Relaxed structures: InSb

The crystal structure of InSb was changed from C2/m to Cmcm, zinc blende or Cmc21. The composition was held, and the atoms and the lattice relaxed within each structure's symmetry.

InSb (C2/m), unstable to distortion according to a learned potential, relaxed in r2SCAN (VASP):
{"group": "C2/m", "cell": {"a": 5.363, "b": 4.067, "c": 5.021, "beta": 96.7}, "sites": [["In", "2d", 0, 0.5, 0.5], ["Sb", "2a", 0, 0, 0]]}

InSb (C2/m), unstable to distortion according to a learned potential, relaxed in PBEsol (Quantum ESPRESSO):
{"group": "C2/m", "cell": {"a": 5.211, "b": 3.98, "c": 5.054, "beta": 95.1}, "sites": [["In", "2d", 0, 0.5, 0.5], ["Sb", "2a", 0, 0, 0]]}

InSb (C2/m), unstable to distortion according to a learned potential, relaxed in PBEsol+D3 (GPAW):
{"group": "C2/m", "cell": {"a": 5.147, "b": 3.881, "c": 5.12, "beta": 97.64}, "sites": [["In", "2d", 0, 0.5, 0.5], ["Sb", "2a", 0, 0, 0]]}

InSb (C2/m), unstable to distortion according to a learned potential, relaxed in OFR2 (VASP):
{"group": "C2/m", "cell": {"a": 5.296, "b": 4.012, "c": 5.0, "beta": 96.11}, "sites": [["In", "2d", 0, 0.5, 0.5], ["Sb", "2a", 0, 0, 0]]}

InSb (Cmcm), relaxed in OFR2 (VASP):
{"group": "Cmcm", "cell": {"a": 6.027, "b": 6.119, "c": 18.061}, "sites": [["In", "4c", 0, 0.0625, 0.75], ["In", "8f", 0, 0.4486, 0.588], ["Sb", "4c", 0, 0.4411, 0.25], ["Sb", "8f", 0, 0.0519, 0.0769]]}

InSb (F-43m), relaxed in OFR2 (VASP):
{"group": "F-43m", "cell": {"a": 6.503}, "sites": [["In", "4a", 0, 0, 0], ["Sb", "4c", 0.25, 0.25, 0.25]]}

InSb (P63mc), relaxed in PBEsol+D3 (GPAW):
{"group": "P6_3mc", "cell": {"a": 4.556, "c": 7.495}, "sites": [["In", "2b", "1/3", "2/3", 0.012], ["Sb", "2b", "1/3", "2/3", 0.638]]}

InSb (P63mc), relaxed in OFR2 (VASP):
{"group": "P6_3mc", "cell": {"a": 4.585, "c": 7.554}, "sites": [["In", "2b", "1/3", "2/3", 0.0118], ["Sb", "2b", "1/3", "2/3", 0.6382]]}
